Relaxed structures from a DFT study of Si on O's site in ZrO2 (Pca21)

They can include metastable forms and reference structures, such as a clean host or a free molecule. Learned potentials proposed many of the starting structures, and made any amorphous part.

A periodic cell (O63SiZr32, charge -2), relaxed in r2SCAN:
96
Lattice="10.5722 0 0 5.2861 -10.1442 0 5.2861 0 -10.1948" pbc="T T T"
Zr 13.353 -6.289 -10.19
O 19.839 -10.085 -9.093
O 14.69 -9.983 -8.954
O 17.196 -5.2 -8.956
O 9.26 -4.727 -8.977
O 6.775 -0.247 -9
O 11.965 -5.252 -8.922
O 14.609 -4.898 -8.924
O 12.011 -0.184 -8.94
O 16.559 -7.968 -8.366
O 11.284 -2.897 -8.377
O 5.986 -2.839 -8.374
O 13.931 -2.216 -8.395
O 13.899 -7.276 -8.349
O 8.402 -6.97 -8.303
O 8.646 -2.144 -8.319
Si 10.763 -8.324 -7.886
Zr 18.466 -8.892 -7.681
Zr 15.707 -6.257 -7.671
Zr 13.083 -3.877 -7.668
Zr 7.706 -3.832 -7.677
Zr 10.472 -1.174 -7.671
Zr 5.152 -1.063 -7.676
Zr 13.164 -9.04 -7.62
Zr 10.33 -5.958 -7.596
O 14.548 -9.981 -6.369
O 6.502 -5.268 -6.392
O 14.448 -4.893 -6.383
O 11.85 -0.178 -6.408
O 9.124 -10.049 -6.346
O 11.829 -5.24 -6.337
O 9.117 -4.78 -6.33
O 6.658 -0.387 -6.34
O 7.306 -7.97 -5.799
O 15.208 -7.246 -5.814
O 7.254 -2.95 -5.761
O 12.52 -2.894 -5.83
O 4.595 -2.208 -5.822
O 9.921 -2.177 -5.79
O 12.68 -8.08 -5.613
O 9.929 -7.048 -5.484
Zr 10.78 -8.917 -5.205
Zr 16.067 -8.972 -5.142
Zr 13.398 -6.266 -5.096
Zr 8.093 -6.232 -5.077
Zr 5.453 -3.884 -5.117
Zr 10.749 -3.887 -5.074
Zr 8.128 -1.206 -5.113
Zr 13.382 -1.208 -5.115
O 9.35 -9.921 -3.855
O 14.642 -9.946 -3.864
O 11.99 -0.193 -3.868
O 6.692 -5.266 -3.812
O 12.004 -5.267 -3.811
O 14.637 -4.884 -3.833
O 9.338 -4.833 -3.783
O 6.693 -0.196 -3.839
O 5.983 -7.983 -3.268
O 5.983 -2.891 -3.254
O 11.299 -2.885 -3.275
O 3.352 -2.179 -3.254
O 8.623 -2.187 -3.253
O 11.263 -7.973 -3.214
O 8.571 -7.206 -3.167
O 13.924 -7.232 -3.237
Zr 7.784 -8.98 -2.59
Zr 13.034 -8.954 -2.613
Zr 5.119 -6.268 -2.558
Zr 10.387 -6.268 -2.568
Zr 7.759 -3.901 -2.551
Zr 10.401 -1.181 -2.602
Zr 5.13 -1.15 -2.604
Zr 13.058 -3.895 -2.547
O 14.42 -9.978 -1.369
O 1.273 -0.267 -1.357
O 9.172 -9.942 -1.298
O 6.499 -5.295 -1.272
O 11.767 -5.252 -1.288
O 3.871 -4.881 -1.297
O 9.126 -4.898 -1.256
O 6.514 -0.197 -1.298
O 9.868 -2.185 -0.773
O 7.213 -7.99 -0.732
O 12.53 -7.966 -0.712
O 4.555 -7.254 -0.727
O 9.869 -7.251 -0.687
O 1.955 -2.917 -0.705
O 7.232 -2.94 -0.718
O 4.615 -2.18 -0.739
Zr 5.426 -9.01 -0.166
Zr 8.064 -1.19 -0.054
Zr 10.765 -8.961 -0.01
Zr 13.34 -6.227 0.001
Zr 5.448 -3.886 -0.039
Zr 10.7 -3.875 -0.008
Zr 2.834 -1.193 -0.035

A periodic cell (O63SiZr32), relaxed in r2SCAN:
96
Lattice="10.5722 0 0 5.2861 -10.1442 0 5.2861 0 -10.1948" pbc="T T T"
O 9.279 -4.774 -8.956
O 6.753 -0.28 -9.016
O 14.712 -10.014 -8.94
O 11.953 -5.261 -8.909
O 17.201 -5.239 -8.949
O 14.589 -4.869 -8.917
O 12.098 -0.133 -8.933
O 20.094 -9.575 -8.806
O 13.831 -7.299 -8.37
O 5.978 -2.881 -8.352
O 11.32 -2.861 -8.42
O 13.957 -2.085 -8.392
O 16.504 -7.965 -8.341
O 8.441 -7.055 -8.301
O 8.648 -2.171 -8.328
Si 10.639 -8.455 -7.984
Zr 13.141 -9.108 -7.654
Zr 15.657 -6.243 -7.655
Zr 7.712 -3.859 -7.668
Zr 13.071 -3.848 -7.669
Zr 18.287 -8.871 -7.604
Zr 10.316 -6.009 -7.587
Zr 10.457 -1.198 -7.639
Zr 5.193 -1.148 -7.615
O 9.127 -10.001 -6.358
O 6.483 -5.281 -6.391
O 11.814 -5.209 -6.363
O 14.418 -4.887 -6.381
O 11.795 -0.152 -6.391
O 14.497 -9.984 -6.344
O 9.121 -4.8 -6.347
O 6.657 -0.409 -6.311
O 12.508 -2.856 -5.865
O 7.241 -7.962 -5.751
O 12.569 -7.997 -5.834
O 15.169 -7.25 -5.812
O 7.255 -2.967 -5.76
O 4.595 -2.209 -5.835
O 9.908 -2.186 -5.797
O 9.901 -7.072 -5.556
Zr 10.772 -8.928 -5.209
Zr 16.008 -8.967 -5.086
Zr 13.372 -6.27 -5.115
Zr 8.089 -6.228 -5.075
Zr 5.45 -3.899 -5.109
Zr 10.748 -3.889 -5.075
Zr 8.124 -1.233 -5.076
Zr 13.384 -1.19 -5.113
O 9.367 -9.931 -3.859
O 11.994 -0.198 -3.875
O 14.64 -9.971 -3.804
O 6.68 -5.281 -3.812
O 12.002 -5.259 -3.825
O 14.628 -4.886 -3.833
O 9.335 -4.843 -3.798
O 6.71 -0.174 -3.828
O 11.295 -7.954 -3.27
O 13.928 -7.274 -3.299
O 6.002 -2.889 -3.273
O 11.304 -2.889 -3.275
O 3.36 -2.181 -3.278
O 5.974 -8.01 -3.208
O 8.595 -7.211 -3.197
O 8.643 -2.203 -3.223
Zr 7.824 -8.989 -2.626
Zr 13.039 -8.963 -2.567
Zr 5.108 -6.262 -2.574
Zr 10.405 -6.273 -2.573
Zr 7.763 -3.92 -2.564
Zr 13.071 -3.897 -2.557
Zr 5.146 -1.162 -2.601
Zr 10.417 -1.211 -2.575
O 1.317 -0.268 -1.382
O 14.432 -9.989 -1.258
O 9.188 -9.942 -1.294
O 6.506 -5.275 -1.273
O 11.79 -5.264 -1.295
O 3.873 -4.893 -1.29
O 9.147 -4.877 -1.259
O 6.515 -0.207 -1.28
O 7.261 -7.97 -0.765
O 4.547 -7.262 -0.765
O 4.613 -2.204 -0.76
O 12.509 -7.957 -0.723
O 9.881 -7.243 -0.694
O 1.957 -2.925 -0.706
O 7.238 -2.897 -0.73
O 9.896 -2.166 -0.706
Zr 5.527 -8.971 -0.303
Zr 10.755 -8.961 -0.017
Zr 8.081 -6.267 -0.001
Zr 13.342 -6.24 -0.007
Zr 5.441 -3.903 -0.036
Zr 10.727 -3.902 -0.018
Zr 2.856 -1.219 -0.044
Zr 8.072 -1.237 -0.037

A periodic cell (O63SiZr32, charge +2), relaxed in r2SCAN:
96
Lattice="10.5722 0 0 5.2861 -10.1442 0 5.2861 0 -10.1948" pbc="T T T"
O 6.669 -0.03 -8.958
O 14.656 -9.961 -8.917
O 20.022 -9.774 -8.89
O 11.989 -5.264 -8.889
O 17.283 -5.299 -8.919
O 9.298 -4.888 -8.934
O 14.632 -4.867 -8.918
O 11.994 -0.215 -8.923
O 16.586 -7.924 -8.371
O 13.852 -7.273 -8.365
O 5.986 -2.879 -8.382
O 11.26 -2.929 -8.353
O 13.929 -2.108 -8.392
O 8.605 -2.158 -8.349
Si 10.332 -8.498 -8.121
O 8.904 -7.431 -8.139
Zr 7.72 -3.868 -7.668
Zr 13.099 -3.834 -7.652
Zr 10.394 -1.217 -7.654
Zr 13.107 -9.007 -7.588
Zr 18.135 -9.016 -7.558
Zr 15.667 -6.229 -7.642
Zr 10.434 -5.943 -7.554
Zr 5.157 -1.209 -7.604
O 9.083 -9.989 -6.368
O 14.447 -9.959 -6.364
O 6.521 -5.28 -6.387
O 14.445 -4.875 -6.373
O 9.184 -4.79 -6.385
O 11.73 -0.176 -6.362
O 11.844 -5.183 -6.325
O 6.604 -0.337 -6.332
O 7.202 -7.964 -5.753
O 12.553 -7.964 -5.825
O 15.158 -7.251 -5.824
O 7.24 -2.94 -5.807
O 12.516 -2.847 -5.843
O 4.592 -2.205 -5.839
O 9.882 -2.167 -5.794
O 9.929 -7.106 -5.716
Zr 10.754 -8.943 -5.214
Zr 8.115 -6.248 -5.097
Zr 13.391 -6.246 -5.08
Zr 5.466 -3.902 -5.1
Zr 8.091 -1.22 -5.081
Zr 13.38 -1.193 -5.078
Zr 15.976 -8.947 -5.046
Zr 10.758 -3.835 -5.04
O 9.377 -9.941 -3.855
O 11.992 -0.185 -3.86
O 14.617 -9.973 -3.823
O 6.706 -5.288 -3.819
O 12.013 -5.241 -3.805
O 9.349 -4.865 -3.822
O 14.643 -4.877 -3.824
O 6.702 -0.178 -3.829
O 11.299 -7.94 -3.3
O 13.946 -7.264 -3.292
O 8.633 -7.24 -3.274
O 6.009 -2.89 -3.275
O 11.314 -2.88 -3.254
O 3.371 -2.173 -3.27
O 8.652 -2.213 -3.251
O 5.96 -8.027 -3.155
Zr 7.841 -8.985 -2.625
Zr 13.027 -8.953 -2.583
Zr 10.418 -6.266 -2.578
Zr 5.132 -6.241 -2.567
Zr 7.771 -3.915 -2.562
Zr 5.151 -1.165 -2.583
Zr 10.403 -1.204 -2.584
Zr 13.085 -3.874 -2.546
O 1.327 -0.295 -1.361
O 14.442 -9.982 -1.308
O 9.186 -9.937 -1.286
O 6.515 -5.254 -1.26
O 11.824 -5.28 -1.28
O 3.881 -4.871 -1.282
O 9.166 -4.872 -1.272
O 6.521 -0.185 -1.28
O 7.26 -7.948 -0.781
O 4.536 -7.221 -0.76
O 12.524 -7.96 -0.704
O 9.88 -7.247 -0.717
O 1.963 -2.917 -0.681
O 7.219 -2.875 -0.719
O 4.58 -2.174 -0.718
O 9.883 -2.174 -0.713
Zr 5.513 -8.946 -0.369
Zr 13.353 -6.221 -0.07
Zr 10.734 -8.964 -0.026
Zr 8.102 -6.254 -0.013
Zr 5.447 -3.874 -0.025
Zr 10.743 -3.893 -0.03
Zr 2.822 -1.17 -0.019
Zr 8.085 -1.211 -0.05

A periodic cell (O63SiZr32, charge +4), relaxed in r2SCAN:
96
Lattice="10.5722 0 0 5.2861 -10.1442 0 5.2861 0 -10.1948" pbc="T T T"
O 9.193 -4.764 -8.966
O 6.648 -0.09 -8.957
O 14.672 -9.995 -8.931
O 19.92 -9.912 -8.927
O 17.237 -5.271 -8.913
O 14.609 -4.953 -8.923
O 11.984 -0.238 -8.929
O 12.01 -5.483 -8.82
O 8.552 -7.326 -8.469
O 16.482 -7.984 -8.373
O 11.261 -3.016 -8.351
O 5.955 -2.856 -8.401
O 13.913 -2.172 -8.402
O 13.719 -7.27 -8.252
O 8.575 -2.088 -8.315
Zr 9.912 -6.171 -7.658
Zr 7.668 -3.806 -7.663
Zr 13.117 -3.841 -7.657
Zr 5.087 -1.162 -7.661
Zr 13.2 -9.302 -7.642
Zr 18.27 -9.029 -7.642
Zr 15.749 -6.248 -7.599
Zr 10.458 -1.278 -7.641
Si 12.264 -6.809 -7.526
O 11.882 -5.48 -6.451
O 9.13 -9.976 -6.386
O 6.486 -5.246 -6.35
O 14.434 -4.91 -6.352
O 6.529 -0.161 -6.396
O 11.795 -0.23 -6.37
O 14.488 -10.052 -6.331
O 9.081 -4.853 -6.337
O 12.582 -7.836 -6.097
O 9.777 -7.283 -5.855
O 12.507 -2.956 -5.855
O 4.553 -2.201 -5.866
O 7.201 -7.958 -5.848
O 15.174 -7.281 -5.787
O 7.182 -2.867 -5.823
O 9.874 -2.246 -5.808
Zr 10.686 -8.965 -5.13
Zr 16.048 -8.974 -5.071
Zr 5.437 -3.866 -5.081
Zr 10.744 -3.91 -5.086
Zr 13.368 -1.214 -5.106
Zr 8.03 -6.283 -5.016
Zr 8.1 -1.247 -5.044
Zr 13.491 -6.245 -4.946
O 6.691 -0.178 -3.858
O 14.639 -9.965 -3.819
O 9.359 -9.943 -3.847
O 6.711 -5.25 -3.775
O 12.028 -5.233 -3.834
O 9.376 -4.912 -3.824
O 14.676 -4.896 -3.79
O 12.016 -0.19 -3.825
O 11.355 -7.895 -3.442
O 6.026 -7.96 -3.252
O 6.01 -2.868 -3.273
O 11.289 -2.882 -3.323
O 3.368 -2.192 -3.298
O 8.644 -2.195 -3.26
O 8.649 -7.265 -3.229
O 13.977 -7.282 -3.223
Zr 13.037 -8.992 -2.583
Zr 10.438 -6.264 -2.58
Zr 5.129 -1.179 -2.578
Zr 10.428 -1.202 -2.579
Zr 7.778 -8.981 -2.541
Zr 5.163 -6.27 -2.5
Zr 7.768 -3.876 -2.54
Zr 13.063 -3.863 -2.547
O 9.159 -9.975 -1.275
O 14.451 -9.942 -1.297
O 11.779 -5.251 -1.292
O 3.865 -4.897 -1.291
O 9.172 -4.87 -1.3
O 1.229 -0.213 -1.3
O 6.525 -0.204 -1.301
O 6.531 -5.26 -1.226
O 12.457 -7.945 -0.806
O 7.178 -7.973 -0.664
O 9.838 -7.285 -0.73
O 1.919 -2.891 -0.729
O 7.204 -2.9 -0.694
O 4.554 -2.213 -0.729
O 9.856 -2.184 -0.742
O 4.578 -7.234 -0.643
Zr 5.383 -9.022 -0.126
Zr 8.119 -6.247 -0.127
Zr 13.296 -6.231 -0.091
Zr 10.749 -8.983 -0.027
Zr 5.418 -3.875 -0.024
Zr 10.701 -3.897 -0.016
Zr 2.793 -1.203 -0.04
Zr 8.095 -1.189 -0.045

A periodic cell (O63SiZr32, charge -1, atomic moments summing to 0.6 μB), relaxed in r2SCAN:
96
Lattice="10.5722 0 0 5.2861 -10.1442 0 5.2861 0 -10.1948" pbc="T T T"
Zr 13.361 -6.277 -10.193
O 19.917 -9.888 -8.977
O 17.194 -5.226 -8.951
O 9.264 -4.753 -8.97
O 6.762 -0.276 -9.005
O 14.694 -10.001 -8.948
O 11.956 -5.262 -8.915
O 14.596 -4.885 -8.92
O 12.031 -0.172 -8.927
O 13.866 -7.29 -8.361
O 5.975 -2.866 -8.356
O 11.291 -2.894 -8.38
O 13.937 -2.159 -8.381
O 16.523 -7.978 -8.346
O 8.413 -7.029 -8.307
O 8.642 -2.16 -8.319
Si 10.749 -8.352 -7.944
Zr 15.679 -6.254 -7.662
Zr 13.073 -3.869 -7.665
Zr 7.704 -3.848 -7.672
Zr 10.458 -1.191 -7.654
Zr 5.165 -1.106 -7.651
Zr 13.158 -9.083 -7.64
Zr 18.359 -8.896 -7.643
Zr 10.314 -5.977 -7.594
O 9.12 -10.024 -6.354
O 14.52 -9.987 -6.357
O 6.49 -5.277 -6.389
O 14.432 -4.893 -6.382
O 11.819 -0.168 -6.397
O 11.816 -5.229 -6.35
O 9.115 -4.791 -6.337
O 6.65 -0.401 -6.329
O 7.27 -7.969 -5.777
O 15.185 -7.25 -5.811
O 7.253 -2.96 -5.758
O 12.515 -2.881 -5.838
O 4.595 -2.206 -5.823
O 9.914 -2.181 -5.787
O 12.623 -8.05 -5.714
O 9.909 -7.069 -5.527
Zr 10.768 -8.928 -5.207
Zr 16.035 -8.971 -5.113
Zr 13.381 -6.272 -5.107
Zr 8.087 -6.231 -5.074
Zr 5.45 -3.892 -5.111
Zr 10.747 -3.889 -5.072
Zr 8.122 -1.222 -5.095
Zr 13.383 -1.202 -5.111
O 9.355 -9.926 -3.854
O 11.991 -0.197 -3.87
O 14.636 -9.959 -3.838
O 6.685 -5.27 -3.809
O 12 -5.266 -3.817
O 14.629 -4.884 -3.834
O 9.334 -4.84 -3.789
O 6.698 -0.188 -3.832
O 13.923 -7.252 -3.269
O 5.99 -2.891 -3.255
O 11.3 -2.891 -3.27
O 3.355 -2.177 -3.259
O 5.978 -7.996 -3.24
O 11.273 -7.967 -3.24
O 8.58 -7.208 -3.179
O 8.634 -2.195 -3.238
Zr 7.801 -8.985 -2.605
Zr 13.032 -8.958 -2.591
Zr 5.112 -6.262 -2.566
Zr 10.395 -6.27 -2.57
Zr 13.065 -3.898 -2.551
Zr 5.14 -1.155 -2.595
Zr 10.408 -1.196 -2.591
Zr 7.76 -3.903 -2.547
O 1.297 -0.269 -1.37
O 14.429 -9.983 -1.328
O 9.18 -9.94 -1.296
O 6.506 -5.278 -1.271
O 11.781 -5.261 -1.291
O 3.876 -4.884 -1.295
O 9.141 -4.883 -1.256
O 6.52 -0.201 -1.284
O 4.548 -7.257 -0.754
O 7.228 -7.981 -0.74
O 12.515 -7.964 -0.715
O 9.873 -7.246 -0.689
O 1.957 -2.926 -0.7
O 7.244 -2.9 -0.706
O 4.615 -2.187 -0.741
O 9.891 -2.166 -0.728
Zr 5.468 -8.995 -0.243
Zr 10.754 -8.963 -0.015
Zr 13.342 -6.236 -0.005
Zr 5.453 -3.887 -0.035
Zr 10.714 -3.89 -0.012
Zr 2.841 -1.207 -0.04
Zr 8.096 -1.183 -0.017

A periodic cell (O63SiZr32, charge +1, atomic moments summing to 0.7 μB), relaxed in r2SCAN:
96
Lattice="10.5722 0 0 5.2861 -10.1442 0 5.2861 0 -10.1948" pbc="T T T"
O 6.7 -0.173 -8.986
O 14.65 -9.969 -8.93
O 19.994 -9.737 -8.876
O 17.281 -5.306 -8.91
O 12.013 -5.228 -8.894
O 9.294 -4.86 -8.945
O 14.638 -4.876 -8.911
O 11.99 -0.212 -8.931
O 16.567 -7.94 -8.367
O 13.837 -7.282 -8.36
O 5.979 -2.888 -8.363
O 11.276 -2.905 -8.363
O 13.934 -2.1 -8.394
O 8.622 -2.175 -8.35
O 8.83 -7.382 -8.213
Si 10.366 -8.373 -8.115
Zr 7.721 -3.871 -7.661
Zr 10.39 -1.208 -7.656
Zr 13.053 -9.031 -7.621
Zr 18.166 -9.01 -7.586
Zr 15.665 -6.241 -7.64
Zr 13.104 -3.824 -7.646
Zr 5.161 -1.161 -7.628
Zr 10.451 -5.925 -7.55
O 9.085 -9.997 -6.357
O 14.434 -9.958 -6.376
O 6.503 -5.278 -6.382
O 14.443 -4.878 -6.371
O 11.738 -0.174 -6.375
O 11.862 -5.175 -6.302
O 9.147 -4.793 -6.346
O 6.597 -0.35 -6.328
O 7.205 -7.963 -5.776
O 12.548 -7.977 -5.823
O 15.156 -7.249 -5.816
O 7.238 -2.938 -5.794
O 12.507 -2.84 -5.843
O 4.586 -2.206 -5.845
O 9.885 -2.163 -5.789
O 9.904 -7.107 -5.661
Zr 10.745 -8.934 -5.218
Zr 15.982 -8.955 -5.071
Zr 13.386 -6.254 -5.087
Zr 8.106 -6.249 -5.093
Zr 5.46 -3.892 -5.104
Zr 8.091 -1.214 -5.087
Zr 13.383 -1.196 -5.083
Zr 10.748 -3.843 -5.04
O 9.37 -9.94 -3.852
O 11.986 -0.19 -3.868
O 14.62 -9.97 -3.825
O 6.703 -5.282 -3.813
O 12.008 -5.251 -3.795
O 9.348 -4.861 -3.801
O 14.64 -4.881 -3.824
O 6.703 -0.177 -3.828
O 11.293 -7.947 -3.282
O 13.94 -7.268 -3.291
O 6.008 -2.889 -3.273
O 11.311 -2.886 -3.252
O 3.368 -2.182 -3.269
O 5.972 -8.015 -3.199
O 8.621 -7.234 -3.244
O 8.65 -2.212 -3.249
Zr 7.83 -8.986 -2.625
Zr 13.026 -8.954 -2.579
Zr 5.131 -6.251 -2.571
Zr 10.414 -6.267 -2.567
Zr 7.77 -3.917 -2.558
Zr 5.15 -1.165 -2.588
Zr 10.404 -1.207 -2.586
Zr 13.081 -3.889 -2.541
O 1.327 -0.298 -1.372
O 14.438 -9.994 -1.304
O 9.187 -9.943 -1.292
O 6.509 -5.263 -1.257
O 11.819 -5.287 -1.267
O 3.878 -4.891 -1.282
O 9.159 -4.877 -1.259
O 6.519 -0.191 -1.281
O 7.254 -7.963 -0.776
O 4.543 -7.252 -0.776
O 12.522 -7.967 -0.699
O 9.876 -7.25 -0.703
O 1.965 -2.931 -0.683
O 7.228 -2.878 -0.723
O 4.596 -2.188 -0.734
O 9.889 -2.178 -0.71
Zr 5.512 -8.976 -0.327
Zr 10.731 -8.969 -0.026
Zr 8.095 -6.264 -0.003
Zr 13.373 -6.241 -0.042
Zr 5.448 -3.879 -0.019
Zr 10.745 -3.897 -0.015
Zr 2.829 -1.188 -0.03
Zr 8.084 -1.211 -0.045

A periodic cell (O63SiZr32, charge +3, atomic moments summing to 0.6 μB), relaxed in r2SCAN:
96
Lattice="10.5722 0 0 5.2861 -10.1442 0 5.2861 0 -10.1948" pbc="T T T"
O 6.708 -0.082 -8.952
O 14.644 -9.966 -8.934
O 20.056 -9.801 -8.917
O 11.98 -5.279 -8.898
O 17.289 -5.328 -8.922
O 9.32 -4.939 -8.927
O 14.62 -4.85 -8.925
O 11.952 -0.226 -8.932
O 16.486 -7.918 -8.389
O 6.006 -2.938 -8.407
O 11.269 -2.927 -8.359
O 8.617 -2.195 -8.38
O 13.804 -7.246 -8.347
O 13.939 -2.081 -8.343
O 8.833 -7.459 -8.122
Si 10.055 -8.626 -7.841
Zr 7.762 -3.917 -7.673
Zr 13.08 -3.835 -7.657
Zr 10.368 -1.236 -7.661
Zr 13.103 -9.006 -7.597
Zr 17.975 -8.976 -7.593
Zr 15.646 -6.191 -7.634
Zr 10.475 -6.006 -7.556
Zr 5.229 -1.31 -7.646
O 9.258 -9.665 -6.557
O 14.454 -9.954 -6.368
O 6.522 -5.263 -6.387
O 9.197 -4.826 -6.392
O 14.46 -4.829 -6.368
O 11.764 -0.193 -6.359
O 11.86 -5.178 -6.339
O 6.579 -0.271 -6.35
O 7.217 -2.9 -5.858
O 7.169 -7.956 -5.771
O 12.583 -7.952 -5.796
O 15.163 -7.229 -5.818
O 12.528 -2.836 -5.82
O 9.871 -2.174 -5.805
O 4.596 -2.11 -5.843
O 9.948 -7.117 -5.707
Zr 10.835 -8.902 -5.094
Zr 8.115 -6.252 -5.1
Zr 13.41 -6.227 -5.073
Zr 5.473 -3.88 -5.1
Zr 8.092 -1.208 -5.09
Zr 13.386 -1.17 -5.102
Zr 15.963 -8.937 -5.024
Zr 10.757 -3.842 -5.05
O 9.369 -9.945 -3.913
O 12 -0.187 -3.859
O 14.626 -9.974 -3.806
O 6.706 -5.268 -3.832
O 12.011 -5.244 -3.812
O 9.342 -4.862 -3.831
O 14.656 -4.869 -3.821
O 6.726 -0.165 -3.819
O 13.949 -7.257 -3.269
O 8.637 -7.249 -3.286
O 6.018 -2.873 -3.295
O 3.358 -2.168 -3.317
O 8.651 -2.208 -3.263
O 5.972 -8.006 -3.18
O 11.31 -7.95 -3.233
O 11.3 -2.896 -3.246
Zr 7.817 -8.977 -2.621
Zr 5.141 -6.24 -2.557
Zr 10.411 -6.247 -2.58
Zr 7.778 -3.907 -2.567
Zr 13.089 -3.873 -2.559
Zr 5.148 -1.168 -2.598
Zr 10.411 -1.21 -2.569
Zr 13.067 -8.956 -2.542
O 14.457 -9.986 -1.28
O 9.184 -9.947 -1.32
O 6.525 -5.253 -1.266
O 11.838 -5.299 -1.289
O 3.886 -4.877 -1.283
O 9.18 -4.874 -1.285
O 1.311 -0.273 -1.348
O 6.527 -0.204 -1.287
O 4.583 -2.19 -0.755
O 7.253 -7.959 -0.747
O 12.536 -7.993 -0.653
O 4.565 -7.24 -0.725
O 9.87 -7.247 -0.728
O 1.958 -2.919 -0.705
O 7.228 -2.886 -0.706
O 9.88 -2.185 -0.696
Zr 5.517 -8.976 -0.288
Zr 10.705 -8.98 -0.068
Zr 13.366 -6.236 -0.076
Zr 10.753 -3.92 -0.059
Zr 8.101 -6.252 -0.018
Zr 5.444 -3.886 -0.025
Zr 2.825 -1.181 -0.032
Zr 8.084 -1.217 -0.031

A periodic cell (O63SiZr32, charge -2), relaxed in r2SCAN:
96
Lattice="10.5722 0 0 5.2861 -10.1442 0 5.2861 0 -10.1948" pbc="T T T"
Zr 15.987 -3.872 -10.166
Zr 8.094 -1.159 -10.19
Zr 13.374 -1.196 -10.149
O 11.94 -5.258 -9.024
O 9.246 -4.764 -9.02
O 14.636 -9.963 -8.932
O 19.924 -9.926 -8.918
O 17.237 -5.272 -8.912
O 14.606 -4.912 -8.918
O 6.706 -0.204 -8.927
O 11.996 -0.156 -8.921
O 11.299 -2.837 -8.474
O 11.292 -8.026 -8.408
O 16.513 -7.972 -8.368
O 8.452 -7.259 -8.432
O 13.922 -7.293 -8.439
O 8.617 -2.157 -8.359
O 13.918 -2.166 -8.368
O 5.958 -2.911 -8.331
Zr 10.261 -6.323 -8.014
Zr 15.695 -6.243 -7.662
Zr 7.765 -3.892 -7.665
Zr 5.086 -1.203 -7.654
Zr 10.408 -1.194 -7.677
Zr 18.327 -8.966 -7.625
Zr 13.053 -8.936 -7.614
Zr 12.983 -3.985 -7.57
O 9.123 -10.014 -6.389
O 14.454 -9.957 -6.394
O 6.513 -5.296 -6.375
O 9.049 -4.907 -6.423
O 6.495 -0.226 -6.389
O 11.78 -0.191 -6.384
O 14.551 -4.83 -6.331
Si 11.649 -5.669 -6.187
O 9.717 -7.455 -5.99
O 15.179 -7.314 -5.878
O 9.822 -2.144 -5.887
O 7.177 -7.978 -5.814
O 7.233 -2.886 -5.807
O 12.476 -2.8 -5.832
O 4.6 -2.177 -5.789
O 12.611 -8.141 -5.678
Zr 8.131 -6.271 -5.165
Zr 16.03 -9.002 -5.12
Zr 10.748 -8.95 -5.14
Zr 5.491 -3.894 -5.113
Zr 8.083 -1.159 -5.137
Zr 13.393 -1.186 -5.109
Zr 10.697 -3.746 -4.977
Zr 13.626 -6.289 -4.941
O 9.364 -9.931 -3.825
O 14.616 -9.941 -3.829
O 6.756 -5.277 -3.837
O 9.351 -4.885 -3.807
O 14.757 -4.883 -3.758
O 6.695 -0.235 -3.809
O 11.994 -0.184 -3.831
O 12.12 -5.182 -3.611
O 6.001 -7.967 -3.278
O 11.295 -7.942 -3.291
O 8.681 -7.263 -3.308
O 6.019 -2.88 -3.256
O 3.379 -2.167 -3.287
O 8.69 -2.202 -3.33
O 13.984 -7.283 -3.072
O 11.324 -2.815 -3.144
Zr 13.018 -8.989 -2.555
Zr 7.794 -8.941 -2.587
Zr 10.462 -6.221 -2.581
Zr 7.785 -3.887 -2.595
Zr 5.134 -1.168 -2.575
Zr 5.198 -6.269 -2.494
Zr 13.099 -3.83 -2.477
Zr 10.395 -1.141 -2.539
O 9.149 -9.932 -1.28
O 14.432 -9.933 -1.264
O 6.546 -5.224 -1.306
O 3.886 -4.902 -1.286
O 9.161 -4.853 -1.275
O 1.243 -0.19 -1.284
O 6.49 -0.174 -1.264
O 11.764 -5.237 -1.202
O 7.211 -7.924 -0.786
O 9.872 -7.246 -0.762
O 7.235 -2.846 -0.778
O 4.556 -2.179 -0.762
O 12.483 -7.949 -0.749
O 9.875 -2.15 -0.704
O 4.629 -7.194 -0.559
O 1.944 -2.892 -0.63
Zr 13.307 -6.228 -0.065
Zr 5.469 -8.989 -0.012
Zr 10.717 -8.939 0
Zr 8.109 -6.243 -0.03
Zr 5.47 -3.849 -0.047
